Relaxed structures: CoP

In CoP, every Co atom was replaced by Ru or Rh. Each began in the structure of CoP, and the atoms and the lattice relaxed within its symmetry.

CoP (Pnma), relaxed in r2SCAN+rVV10 (our DFT code):
{"group": "Pnma", "cell": {"a": 5.013, "b": 3.244, "c": 5.489}, "sites": [["Co", "4c", 0.0007, 0.75, 0.1969], ["P", "4c", 0.1909, 0.25, 0.4183]]}

CoP (Pnma), relaxed in rev-vdW-DF2 (CP2K):
{"group": "Pnma", "cell": {"a": 5.065, "b": 3.27, "c": 5.534}, "sites": [["Co", "4c", 0.0005, 0.25, 0.8031], ["P", "4c", 0.1937, 0.25, 0.4168]]}

RuP (Pnma), relaxed in r2SCAN+rVV10 (our DFT code):
{"group": "Pnma", "cell": {"a": 5.507, "b": 3.156, "c": 6.14}, "sites": [["P", "4c", 0.1897, 0.25, 0.4352], ["Ru", "4c", 0.0103, 0.75, 0.2068]]}

RhP (Pnma), relaxed in r2SCAN (our DFT code):
{"group": "Pnma", "cell": {"a": 5.499, "b": 3.463, "c": 5.85}, "sites": [["P", "4c", 0.194, 0.25, 0.4169], ["Rh", "4c", 0.0077, 0.75, 0.1984]]}

RhP (Pnma), relaxed in PBEsol (our DFT code):
{"group": "Pnma", "cell": {"a": 5.439, "b": 3.447, "c": 5.816}, "sites": [["P", "4c", 0.1915, 0.25, 0.4168], ["Rh", "4c", 0.0022, 0.75, 0.1964]]}

RhP (Pnma), relaxed in r2SCAN+rVV10 (our DFT code):
{"group": "Pnma", "cell": {"a": 5.482, "b": 3.454, "c": 5.835}, "sites": [["P", "4c", 0.1934, 0.25, 0.417], ["Rh", "4c", 0.0061, 0.75, 0.1979]]}

RhP (Pnma), relaxed in rev-vdW-DF2 (CP2K):
{"group": "Pnma", "cell": {"a": 5.526, "b": 3.523, "c": 5.858}, "sites": [["P", "4c", 0.1938, 0.25, 0.4146], ["Rh", "4c", 0.0038, 0.75, 0.1975]]}

RhP (Pnma), held on the lattice of CoP, relaxed in r2SCAN (our DFT code):
{"group": "Pnma", "cell": {"a": 5.023, "b": 3.252, "c": 5.504}, "sites": [["P", "4c", 0.1745, 0.25, 0.4207], ["Rh", "4c", 0.0131, 0.25, 0.8111]]}

RhP (Pnma), held on the lattice of CoP, relaxed in PBEsol (our DFT code):
{"group": "Pnma", "cell": {"a": 5.0, "b": 3.235, "c": 5.468}, "sites": [["P", "4c", 0.1726, 0.25, 0.4201], ["Rh", "4c", 0.0156, 0.25, 0.8126]]}

RhP (Pnma), held on the lattice of CoP, relaxed in r2SCAN+rVV10 (our DFT code):
{"group": "Pnma", "cell": {"a": 5.013, "b": 3.244, "c": 5.49}, "sites": [["P", "4c", 0.1738, 0.25, 0.4208], ["Rh", "4c", 0.0137, 0.25, 0.8116]]}
